Crystal record: MgCuO2 (P4/nmm)

MgCuO2 was derived from MgSnO2 (P4/nmm; itself made from SnO by substitution) by replacing Sn by Cu.

Structure relaxed by rev-vdW-DF2 in the program VASP.

Computing times, on virtual CPUs of a shared server
Method | k-points | One run
rev-vdW-DF2 (VASP) | 9×9×4 | 2.4 min on 1 CPU
One run is the wall time to compute the 8-atom cell from scratch, at fixed geometry with those k-points, plus any analysis of its bands, orbitals and charges, which differs between methods.

An atom moved by 1.2 Å as the cell relaxed, so its bonds may not be those that it was built with. The cell's proportions changed by 25% as it relaxed. A machine-learned potential finds that this structure, once disturbed, distorts and gains at least 108 meV per atom. The density of states is a broadened average over interpolated bands, and can be 20% or more from the value at the Fermi level itself. The orbitals' densities at the program's own Fermi level add up to more than the rev-vdW-DF2 density of states. Two such values in three are over 10% too low, and some by half.

The crystal is tetragonal (P4/nmm). Its primitive cell in extended XYZ format, in Å:
8
Lattice="3.9047 0 0 0 3.9047 0 0 0 6.9511" pbc="T T T"
O 1.952 1.952 0
O 0 0 0
O 1.952 1.952 3.476
O 0 0 3.476
Mg 0 1.952 6.73
Mg 1.952 0 0.221
Cu 1.952 0 3.757
Cu 0 1.952 3.194

Method | Formation energy (eV/atom) | Volume per atom (Å³) | Density of states at E_F (states/eV per atom)
rev-vdW-DF2 | −1.501 | 13.25 | 0.38

It has no band gap in rev-vdW-DF2, and the states at the Fermi level are mainly O p and Cu d.